Relaxed structures: Mn3Pt5

One point defect at a time was put into Mn3Pt5: Mn vacancy (next to 2 Mn and 10 Pt); Pt vacancy (site 4 of 4); H interstitial. The perfect cell has 32 atoms. Its lattice was held, and the atoms relaxed.

A neutral Mn vacancy (next to 2 Mn and 10 Pt) in Mn3Pt5 (P2/m), 32-atom cell, spin-polarized, relaxed in PBEsol:
31
Lattice="3.8114 -3.8773 -3.8573 -3.8114 3.8773 -3.8573 7.6058 7.7388 3.8573" pbc="T T T"
Pt 1.796 -0.01 -5.786
Mn 0.003 1.974 -5.786
Pt 1.902 -1.934 -3.87
Pt 3.805 -0.038 -3.888
Pt 5.697 1.923 -3.862
Mn 3.799 3.866 -3.853
Pt 1.886 5.8 -3.852
Pt 5.711 5.81 -3.857
Mn 0.007 0.046 -3.822
Pt -1.91 1.944 -3.844
Pt 1.903 1.931 -3.848
Pt -0.007 3.84 -3.827
Pt 1.826 0.003 -1.929
Pt 5.808 -0.005 -1.929
Mn 3.786 1.867 -1.929
Mn 7.621 1.97 -1.929
Pt 1.99 3.853 -1.929
Pt 5.607 3.862 -1.929
Mn -0.033 5.752 -1.929
Mn 3.797 5.83 -1.929
Mn 7.613 5.78 -1.929
Pt 1.787 7.742 -1.929
Pt 5.814 7.752 -1.929
Mn 0.007 0.046 -0.035
Pt 1.903 1.931 -0.009
Mn 3.799 3.866 -0.004
Pt 7.611 3.867 0.003
Pt 5.711 5.81 0
Pt 3.8 7.745 -0.003
Mn 7.626 5.791 1.929
Pt 5.809 7.762 1.929

A neutral Mn vacancy (next to 2 Mn and 10 Pt) in Mn3Pt5 (P2/m), 32-atom cell, spin-polarized, relaxed in r2SCAN:
31
Lattice="3.8387 -3.929 -3.9514 -3.8387 3.929 -3.9514 7.6703 7.852 3.9514" pbc="T T T"
Pt 1.801 -0.016 -5.927
Mn 0.013 2.048 -5.927
Pt 3.842 -0.057 -3.995
Pt 5.757 5.905 -3.951
Mn 0.002 0.092 -3.879
Pt 1.938 1.955 -3.937
Pt 0.004 3.872 -3.907
Mn 3.838 3.921 -3.946
Pt 1.909 5.877 -3.946
Pt 1.861 -0.006 -1.976
Pt 5.866 -0.007 -1.976
Mn 3.836 1.83 -1.976
Mn 7.68 2.055 -1.976
Pt 2.011 3.892 -1.976
Pt 5.647 3.921 -1.976
Mn -0.024 5.774 -1.976
Mn 7.659 5.832 -1.976
Mn 3.829 5.968 -1.976
Pt 1.799 7.853 -1.976
Pt 5.875 7.874 -1.976
Mn 0.002 0.092 -0.073
Pt 1.938 1.955 -0.015
Mn 3.838 3.921 -0.006
Pt 7.664 3.931 0.008
Pt 1.909 5.877 -0.005
Pt 5.757 5.905 0
Pt 9.567 5.902 -0.017
Pt 3.826 7.86 -0.008
Pt 5.728 9.831 0.017
Mn 7.681 5.831 1.976
Pt 5.828 7.878 1.976

A neutral Pt vacancy (site 4 of 4) in Mn3Pt5 (P2/m), 32-atom cell, spin-polarized, relaxed in PBEsol:
31
Lattice="3.8114 -3.8773 -3.8573 -3.8114 3.8773 -3.8573 7.6058 7.7388 3.8573" pbc="T T T"
Mn 0.04 1.97 -5.786
Pt 1.906 -1.921 -3.871
Mn 0.048 -0.009 -3.879
Pt 3.756 0.002 -3.89
Pt 1.865 1.915 -3.878
Pt 5.693 1.93 -3.859
Mn 3.79 3.867 -3.862
Pt 5.726 5.804 -3.855
Pt -1.906 1.956 -3.843
Mn -3.763 3.868 -3.836
Pt -0.056 3.879 -3.825
Pt 1.814 0.004 -1.929
Pt 5.799 -0.011 -1.929
Mn 3.787 1.903 -1.929
Mn -0.034 2.01 -1.929
Mn 7.62 1.965 -1.929
Pt 1.973 3.888 -1.929
Pt 5.604 3.856 -1.929
Mn -0.06 5.742 -1.929
Mn 3.808 5.837 -1.929
Mn 7.661 5.781 -1.929
Pt 1.791 7.744 -1.929
Pt 5.868 7.73 -1.929
Pt 1.865 1.915 0.021
Pt 5.693 1.93 0.002
Mn 3.79 3.867 0.005
Pt 7.627 3.862 0.006
Pt 5.726 5.804 -0.002
Pt 3.815 7.739 -0.006
Mn 7.617 5.762 1.929
Pt 5.815 7.761 1.929

A neutral Pt vacancy (site 4 of 4) in Mn3Pt5 (P2/m), 32-atom cell, spin-polarized, relaxed in r2SCAN:
31
Lattice="3.8387 -3.929 -3.9514 -3.8387 3.929 -3.9514 7.6703 7.852 3.9514" pbc="T T T"
Mn 0.04 2.062 -5.927
Mn 0.068 -0.015 -3.973
Pt 3.771 0.017 -3.967
Pt -1.91 1.96 -3.959
Pt 5.732 1.968 -3.954
Mn 3.82 3.931 -3.957
Pt 5.782 5.879 -3.952
Pt 1.929 -1.969 -3.944
Pt 1.874 1.968 -3.946
Mn -3.771 3.914 -3.93
Pt -0.068 3.946 -3.936
Pt 1.809 0.007 -1.976
Pt 5.855 -0.002 -1.976
Mn 3.816 1.891 -1.976
Mn -0.067 2.117 -1.976
Mn 7.684 2.05 -1.976
Pt 5.639 3.912 -1.976
Pt 1.984 3.973 -1.976
Mn -0.095 5.763 -1.976
Mn 7.73 5.779 -1.976
Mn 3.845 5.973 -1.976
Pt 5.959 7.814 -1.976
Pt 1.801 7.851 -1.976
Pt 1.874 1.968 -0.006
Pt 5.732 1.968 0.002
Mn 3.82 3.931 0.006
Pt 7.696 3.909 0.008
Pt 5.782 5.879 0.001
Pt 3.858 7.838 -0.008
Mn 7.684 5.779 1.976
Pt 5.894 7.867 1.976

A neutral H interstitial in Mn3Pt5 (P2/m), 32-atom cell, spin-polarized, relaxed in PBEsol:
33
Lattice="3.8114 -3.8773 -3.8573 -3.8114 3.8773 -3.8573 7.6058 7.7388 3.8573" pbc="T T T"
Pt 1.745 -0.008 -5.785
Mn -0.054 1.965 -5.785
Pt 3.747 -0.008 -3.857
Pt 1.84 1.929 -3.857
Pt 5.635 1.914 -3.857
Pt -0.065 3.869 -3.857
Mn 3.744 3.859 -3.857
Pt 5.648 5.807 -3.857
Mn 3.744 5.825 -1.998
Pt 1.745 -0.008 -1.93
Pt 5.749 -0.012 -1.925
Mn 3.734 1.896 -1.929
Mn 7.556 1.948 -1.859
Mn -0.054 1.965 -1.93
Pt 1.937 3.865 -1.932
Pt 5.54 3.853 -1.928
Mn -0.077 5.773 -1.929
Mn 7.549 5.779 -1.923
Pt 1.729 7.731 -1.93
Pt 5.752 7.75 -1.933
Pt 1.838 1.928 0
Pt 5.641 1.924 0
Mn 3.739 3.819 0
Pt 7.554 3.87 0
Mn 11.361 3.861 0
Pt 5.665 5.796 0
Pt 9.457 5.803 0
H 3.793 5.923 0
Mn 7.547 7.738 0
Pt 3.739 7.789 0
Pt 5.647 9.682 0
Mn 7.549 5.779 1.923
Pt 5.752 7.75 1.933

A neutral H interstitial in Mn3Pt5 (P2/m), 32-atom cell, spin-polarized, relaxed in r2SCAN:
33
Lattice="3.8387 -3.929 -3.9514 -3.8387 3.929 -3.9514 7.6703 7.852 3.9514" pbc="T T T"
Pt 1.748 -0.009 -5.926
Mn -0.057 2.042 -5.927
Pt 3.779 -0.007 -3.951
Pt 5.689 1.933 -3.951
Pt 1.854 1.952 -3.951
Pt -0.062 3.917 -3.951
Mn 3.777 3.9 -3.951
Pt 5.692 5.892 -3.951
Mn 3.773 5.959 -2.052
Pt 1.748 -0.009 -1.977
Pt 5.806 -0.016 -1.972
Mn 3.767 1.862 -1.977
Mn -0.057 2.042 -1.976
Pt 1.967 3.913 -1.98
Pt 5.573 3.905 -1.975
Mn -0.071 5.791 -1.974
Mn 7.609 5.813 -1.969
Pt 1.734 7.834 -1.976
Pt 5.807 7.86 -1.98
Mn 7.612 2.03 -1.899
Pt 1.852 1.95 0
Pt 5.687 1.948 0
Mn 3.769 3.873 0
Pt 7.612 3.935 0
Mn 11.448 3.919 0
Pt 5.703 5.865 0
Pt 9.534 5.89 0
H 3.885 6.136 0
Pt 3.765 7.908 0
Mn 7.607 7.85 0
Pt 5.694 9.821 0
Mn 7.609 5.813 1.969
Pt 5.807 7.86 1.98
